Relaxed structures: Zr2CuZn6

Films of Zr2CuZn6 were cut with (0001) or (10-10) faces. Each has the bulk's composition, and bare surfaces. Indices refer to the conventional cell of the ordered crystal (P-3m1). The in-plane lattice was held at the bulk's, and all atoms relaxed.

Zr2CuZn6 (P-3m1), relaxed in r2SCAN:
{"group": "P-3m1", "cell": {"a": 5.424, "c": 5.526}, "sites": [["Cu", "1a", 0, 0, 0], ["Zn", "6i", 0.1759, 0.3517, 0.6747], ["Zr", "2d", "1/3", "2/3", 0.1352]]}

Zr2CuZn6 (P-3m1), relaxed in PBEsol:
{"group": "P-3m1", "cell": {"a": 5.385, "c": 5.49}, "sites": [["Cu", "1a", 0, 0, 0], ["Zn", "6i", 0.176, 0.3521, 0.6747], ["Zr", "2d", "1/3", "2/3", 0.1355]]}

Zr2CuZn6 (P-3m1), relaxed in r2SCAN+SOC:
{"group": "P-3m1", "cell": {"a": 5.424, "c": 5.526}, "sites": [["Cu", "1a", 0, 0, 0], ["Zn", "6i", 0.1759, 0.3517, 0.6746], ["Zr", "2d", "1/3", "2/3", 0.1351]]}

The (0001) surface of Zr2CuZn6 (P-3m1), 11.0 Å film, relaxed in r2SCAN:
18
Lattice="5.4237 0 0 -2.7119 4.6971 0 0 0 22.0609" pbc="T T F"
Zn 0 1.609 6.422
Zn -1.318 3.893 6.422
Zn 1.318 3.893 6.422
Zr 2.712 1.566 7.608
Cu 0 0 8.258
Zr 0 3.131 8.966
Zn 1.428 0.824 10.065
Zn 3.996 0.824 10.065
Zn 2.712 3.049 10.065
Zn 0 1.648 11.996
Zn -1.284 3.873 11.996
Zn 1.284 3.873 11.996
Zr 2.712 1.566 13.095
Cu 0 0 13.803
Zr 0 3.131 14.453
Zn 1.393 0.804 15.639
Zn 4.03 0.804 15.639
Zn 2.712 3.088 15.639

The (0001) surface of Zr2CuZn6 (P-3m1), 11.0 Å film, relaxed in PBEsol:
18
Lattice="5.3854 0 0 -2.6927 4.6639 0 0 0 22.0609" pbc="T T F"
Zn 0 1.597 6.439
Zn -1.309 3.865 6.439
Zn 1.309 3.865 6.439
Zr 2.693 1.555 7.629
Cu 0 0 8.273
Zr 0 3.109 8.964
Zn 1.419 0.819 10.07
Zn 3.967 0.819 10.07
Zn 2.693 3.026 10.07
Zn 0 1.638 11.99
Zn -1.274 3.845 11.99
Zn 1.274 3.845 11.99
Zr 2.693 1.555 13.097
Cu 0 0 13.788
Zr 0 3.109 14.432
Zn 1.383 0.799 15.622
Zn 4.002 0.799 15.622
Zn 2.693 3.067 15.622

The (0001) surface of Zr2CuZn6 (P-3m1), 11.0 Å film, relaxed in r2SCAN+SOC:
18
Lattice="5.4238 0 0 -2.7119 4.6971 0 0 0 22.0609" pbc="T T F"
Zn 0 1.609 6.422
Zn -1.318 3.893 6.422
Zn 1.318 3.893 6.422
Zr 2.712 1.566 7.608
Cu 0 0 8.258
Zr 0 3.131 8.965
Zn 1.427 0.824 10.065
Zn 3.996 0.824 10.065
Zn 2.712 3.049 10.065
Zn 0 1.648 11.996
Zn -1.284 3.873 11.996
Zn 1.284 3.873 11.996
Zr 2.712 1.566 13.096
Cu 0 0 13.803
Zr 0 3.131 14.453
Zn 1.393 0.805 15.639
Zn 4.03 0.805 15.639
Zn 2.712 3.088 15.639

The (10-10) surface of Zr2CuZn6 (P-3m1), 9.3 Å film, relaxed in r2SCAN:
18
Lattice="5.4237 0 0 0 5.5261 0 0 0 20.9482" pbc="T T F"
Zn 2.712 1.939 6.632
Zr 0 0.982 6.873
Zn 1.249 3.835 7.133
Zn 4.175 3.835 7.133
Cu 2.712 0.078 8.1
Zn 1.314 1.907 9.106
Zn 4.109 1.907 9.106
Zr 0 4.843 9.56
Zn 2.712 3.855 9.713
Zn 0 1.671 11.235
Zr 2.712 0.683 11.388
Zn 1.397 3.619 11.842
Zn 4.026 3.619 11.842
Cu 0 5.448 12.848
Zn 1.463 1.691 13.815
Zn 3.96 1.691 13.815
Zr 2.712 4.544 14.075
Zn 0 3.587 14.316

The (10-10) surface of Zr2CuZn6 (P-3m1), 9.3 Å film, relaxed in PBEsol:
18
Lattice="5.3854 0 0 0 5.4898 0 0 0 20.9482" pbc="T T F"
Zn 2.693 1.909 6.617
Zr 0 0.957 6.912
Zn 1.244 3.799 7.163
Zn 4.142 3.799 7.163
Cu 2.693 0.082 8.117
Zn 1.309 1.898 9.114
Zn 4.077 1.898 9.114
Zr 0 4.811 9.562
Zn 2.693 3.836 9.724
Zn 0 1.654 11.224
Zr 2.693 0.679 11.387
Zn 1.384 3.592 11.834
Zn 4.001 3.592 11.834
Cu 0 5.408 12.831
Zn 1.449 1.691 13.786
Zn 3.936 1.691 13.786
Zr 2.693 4.533 14.037
Zn 0 3.581 14.331

The (10-10) surface of Zr2CuZn6 (P-3m1), 9.3 Å film, relaxed in r2SCAN+SOC:
18
Lattice="5.4238 0 0 0 5.526 0 0 0 20.9482" pbc="T T F"
Zn 2.712 1.958 6.628
Zr 0 1.004 6.878
Zn 1.25 3.851 7.138
Zn 4.174 3.851 7.138
Cu 2.712 0.101 8.097
Zn 1.312 1.92 9.12
Zn 4.112 1.92 9.12
Zr 0 4.852 9.554
Zn 2.712 3.871 9.699
Zn 0 1.655 11.249
Zr 2.712 0.674 11.394
Zn 1.4 3.606 11.828
Zn 4.024 3.606 11.828
Cu 0 5.425 12.851
Zn 1.462 1.675 13.811
Zn 3.962 1.675 13.811
Zr 2.712 4.522 14.07
Zn 0 3.568 14.32
